Relaxed structures: Ta2Mo

One point defect at a time was put into Ta2Mo: Mo vacancy; Ta-on-Mo antisite; H interstitial. The perfect cell has 27 atoms. Its lattice was held, and the atoms relaxed.

Ta2Mo (I4/mmm), relaxed in r2SCAN+SOC:
{"group": "I4/mmm", "cell": {"a": 3.229, "c": 9.834}, "sites": [["Mo", "2a", 0, 0, 0], ["Ta", "4e", 0, 0, 0.3412]]}

A neutral Mo vacancy in Ta2Mo (I4/mmm), 27-atom cell, relaxed in r2SCAN:
{"group": "I4/mmm", "cell": {"a": 9.689, "c": 9.84}, "sites": [["Mo", "8h", 0.1681, 0.1681, 0.5], ["Mo", "8i", 0, 0.3329, 0], ["Ta", "4e", 0, 0, 0.3438], ["Ta", "16m", 0.1641, 0.1641, 0.1556], ["Ta", "16n", 0, 0.3316, 0.3397]]}

A neutral Mo vacancy in Ta2Mo (I4/mmm), 27-atom cell, relaxed in PBEsol:
{"group": "I4/mmm", "cell": {"a": 9.623, "c": 9.767}, "sites": [["Mo", "8h", 0.1682, 0.1682, 0.5], ["Mo", "8i", 0, 0.3333, 0], ["Ta", "4e", 0, 0, 0.3431], ["Ta", "16m", 0.1639, 0.1639, 0.1563], ["Ta", "16n", 0, 0.3316, 0.3387]]}

A neutral Mo vacancy in Ta2Mo (I4/mmm), 27-atom cell, relaxed in r2SCAN+SOC:
{"group": "I4/mmm", "cell": {"a": 9.687, "c": 9.834}, "sites": [["Mo", "8h", 0.168, 0.168, 0.5], ["Mo", "8i", 0, 0.3328, 0], ["Ta", "4e", 0, 0, 0.3438], ["Ta", "16m", 0.1642, 0.1642, 0.1556], ["Ta", "16n", 0, 0.3317, 0.3399]]}

A neutral Ta-on-Mo antisite in Ta2Mo (I4/mmm), 27-atom cell, relaxed in r2SCAN:
{"group": "I4/mmm", "cell": {"a": 9.689, "c": 9.84}, "sites": [["Mo", "8h", 0.1664, 0.1664, 0.5], ["Mo", "8i", 0, 0.3324, 0], ["Ta", "2a", 0, 0, 0], ["Ta", "4e", 0, 0, 0.3387], ["Ta", "16m", 0.1692, 0.1692, 0.1605], ["Ta", "16n", 0, 0.3337, 0.3414]]}

A neutral Ta-on-Mo antisite in Ta2Mo (I4/mmm), 27-atom cell, relaxed in PBEsol:
{"group": "I4/mmm", "cell": {"a": 9.623, "c": 9.767}, "sites": [["Mo", "8h", 0.1664, 0.1664, 0.5], ["Mo", "8i", 0, 0.3329, 0], ["Ta", "2a", 0, 0, 0], ["Ta", "4e", 0, 0, 0.3385], ["Ta", "16m", 0.1688, 0.1688, 0.1614], ["Ta", "16n", 0, 0.3337, 0.3404]]}

A neutral Ta-on-Mo antisite in Ta2Mo (I4/mmm), 27-atom cell, relaxed in r2SCAN+SOC:
{"group": "I4/mmm", "cell": {"a": 9.687, "c": 9.834}, "sites": [["Mo", "8h", 0.1664, 0.1664, 0.5], ["Mo", "8i", 0, 0.3324, 0], ["Ta", "2a", 0, 0, 0], ["Ta", "4e", 0, 0, 0.3387], ["Ta", "16m", 0.1692, 0.1692, 0.1603], ["Ta", "16n", 0, 0.3338, 0.3415]]}

A neutral H interstitial in Ta2Mo (I4/mmm), 27-atom cell, relaxed in r2SCAN:
{"group": "I-4m2", "cell": {"a": 9.689, "c": 9.84}, "sites": [["H", "2c", 0, 0.5, 0.25], ["Mo", "2a", 0, 0, 0], ["Mo", "8g", 0.1664, 0.1664, 0.5], ["Mo", "8i", 0, 0.3325, 0.9984], ["Ta", "4e", 0, 0, 0.3408], ["Ta", "8i", 0, 0.3279, 0.3438], ["Ta", "8i", 0, 0.3334, 0.6596], ["Ta", "16j", 0.1661, 0.1665, 0.8411]]}

A neutral H interstitial in Ta2Mo (I4/mmm), 27-atom cell, relaxed in PBEsol:
{"group": "I-4m2", "cell": {"a": 9.623, "c": 9.767}, "sites": [["H", "2c", 0, 0.5, 0.25], ["Mo", "2a", 0, 0, 0], ["Mo", "8g", 0.1665, 0.1665, 0.5], ["Mo", "8i", 0, 0.3325, 0.9985], ["Ta", "4e", 0, 0, 0.3398], ["Ta", "8i", 0, 0.3277, 0.343], ["Ta", "8i", 0, 0.3333, 0.6606], ["Ta", "16j", 0.1662, 0.1665, 0.8401]]}

A neutral H interstitial in Ta2Mo (I4/mmm), 27-atom cell, relaxed in r2SCAN+SOC:
{"group": "I-4m2", "cell": {"a": 9.687, "c": 9.834}, "sites": [["H", "2c", 0, 0.5, 0.25], ["Mo", "2a", 0, 0, 0], ["Mo", "8g", 0.1664, 0.1664, 0.5], ["Mo", "8i", 0, 0.3325, 0.9984], ["Ta", "4e", 0, 0, 0.3409], ["Ta", "8i", 0, 0.3279, 0.3439], ["Ta", "8i", 0, 0.3333, 0.6595], ["Ta", "16j", 0.1661, 0.1665, 0.8412]]}
